Relaxed structures: ZrMn4Al8

Hydrostatic pressure was applied to ZrMn4Al8. The atoms and the lattice relaxed at each pressure.

ZrMn4Al8 (I4/mmm), relaxed in LDA (Quantum ESPRESSO):
{"group": "I4/mmm", "cell": {"a": 8.533, "c": 4.814}, "sites": [["Al", "8i", 0, 0.3387, 0], ["Al", "8j", 0, 0.2144, 0.5], ["Mn", "8f", 0.25, 0.25, 0.25], ["Zr", "2a", 0, 0, 0]]}

ZrMn4Al8 (I4/mmm), relaxed in vdW-DF-cx (SIESTA):
{"group": "I4/mmm", "cell": {"a": 8.671, "c": 4.874}, "sites": [["Al", "8i", 0, 0.3399, 0], ["Al", "8j", 0, 0.2139, 0.5], ["Mn", "8f", 0.25, 0.25, 0.25], ["Zr", "2a", 0, 0, 0]]}

ZrMn4Al8 (I4/mmm), at 2 GPa, relaxed in r2SCAN (VASP):
{"group": "I4/mmm", "cell": {"a": 8.603, "c": 4.82}, "sites": [["Al", "8i", 0, 0.3414, 0], ["Al", "8j", 0, 0.2138, 0.5], ["Mn", "8f", 0.25, 0.25, 0.25], ["Zr", "2a", 0, 0, 0]]}

ZrMn4Al8 (I4/mmm), at 2 GPa, relaxed in PBEsol (VASP):
{"group": "I4/mmm", "cell": {"a": 8.577, "c": 4.835}, "sites": [["Al", "8i", 0, 0.3395, 0], ["Al", "8j", 0, 0.2142, 0.5], ["Mn", "8f", 0.25, 0.25, 0.25], ["Zr", "2a", 0, 0, 0]]}

ZrMn4Al8 (I4/mmm), at 2 GPa, relaxed in vdW-DF-cx (SIESTA):
{"group": "I4/mmm", "cell": {"a": 8.634, "c": 4.853}, "sites": [["Al", "8i", 0, 0.3404, 0], ["Al", "8j", 0, 0.2138, 0.5], ["Mn", "8f", 0.25, 0.25, 0.25], ["Zr", "2a", 0, 0, 0]]}

ZrMn4Al8 (I4/mmm), at 4 GPa, relaxed in r2SCAN (VASP):
{"group": "I4/mmm", "cell": {"a": 8.569, "c": 4.802}, "sites": [["Al", "8i", 0, 0.3417, 0], ["Al", "8j", 0, 0.2138, 0.5], ["Mn", "8f", 0.25, 0.25, 0.25], ["Zr", "2a", 0, 0, 0]]}

ZrMn4Al8 (I4/mmm), at 4 GPa, relaxed in PBEsol (VASP):
{"group": "I4/mmm", "cell": {"a": 8.543, "c": 4.814}, "sites": [["Al", "8i", 0, 0.3398, 0], ["Al", "8j", 0, 0.2141, 0.5], ["Mn", "8f", 0.25, 0.25, 0.25], ["Zr", "2a", 0, 0, 0]]}

ZrMn4Al8 (I4/mmm), at 4 GPa, relaxed in vdW-DF-cx (SIESTA):
{"group": "I4/mmm", "cell": {"a": 8.598, "c": 4.831}, "sites": [["Al", "8i", 0, 0.3408, 0], ["Al", "8j", 0, 0.2137, 0.5], ["Mn", "8f", 0.25, 0.25, 0.25], ["Zr", "2a", 0, 0, 0]]}

ZrMn4Al8 (I4/mmm), at 6 GPa, relaxed in r2SCAN (VASP):
{"group": "I4/mmm", "cell": {"a": 8.537, "c": 4.784}, "sites": [["Al", "8i", 0, 0.342, 0], ["Al", "8j", 0, 0.2137, 0.5], ["Mn", "8f", 0.25, 0.25, 0.25], ["Zr", "2a", 0, 0, 0]]}

ZrMn4Al8 (I4/mmm), at 6 GPa, relaxed in PBEsol (VASP):
{"group": "I4/mmm", "cell": {"a": 8.511, "c": 4.796}, "sites": [["Al", "8i", 0, 0.3402, 0], ["Al", "8j", 0, 0.214, 0.5], ["Mn", "8f", 0.25, 0.25, 0.25], ["Zr", "2a", 0, 0, 0]]}

ZrMn4Al8 (I4/mmm), at 6 GPa, relaxed in vdW-DF-cx (SIESTA):
{"group": "I4/mmm", "cell": {"a": 8.565, "c": 4.813}, "sites": [["Al", "8i", 0, 0.3411, 0], ["Al", "8j", 0, 0.2137, 0.5], ["Mn", "8f", 0.25, 0.25, 0.25], ["Zr", "2a", 0, 0, 0]]}

ZrMn4Al8 (I4/mmm), at 8 GPa, relaxed in r2SCAN (VASP):
{"group": "I4/mmm", "cell": {"a": 8.506, "c": 4.768}, "sites": [["Al", "8i", 0, 0.3422, 0], ["Al", "8j", 0, 0.2137, 0.5], ["Mn", "8f", 0.25, 0.25, 0.25], ["Zr", "2a", 0, 0, 0]]}

ZrMn4Al8 (I4/mmm), at 8 GPa, relaxed in PBEsol (VASP):
{"group": "I4/mmm", "cell": {"a": 8.479, "c": 4.778}, "sites": [["Al", "8i", 0, 0.3405, 0], ["Al", "8j", 0, 0.2139, 0.5], ["Mn", "8f", 0.25, 0.25, 0.25], ["Zr", "2a", 0, 0, 0]]}

ZrMn4Al8 (I4/mmm), at 8 GPa, relaxed in LDA (Quantum ESPRESSO):
{"group": "I4/mmm", "cell": {"a": 8.406, "c": 4.743}, "sites": [["Al", "8i", 0, 0.3402, 0], ["Al", "8j", 0, 0.2141, 0.5], ["Mn", "8f", 0.25, 0.25, 0.25], ["Zr", "2a", 0, 0, 0]]}

ZrMn4Al8 (I4/mmm), at 8 GPa, relaxed in vdW-DF-cx (SIESTA):
{"group": "I4/mmm", "cell": {"a": 8.533, "c": 4.795}, "sites": [["Al", "8i", 0, 0.3414, 0], ["Al", "8j", 0, 0.2136, 0.5], ["Mn", "8f", 0.25, 0.25, 0.25], ["Zr", "2a", 0, 0, 0]]}
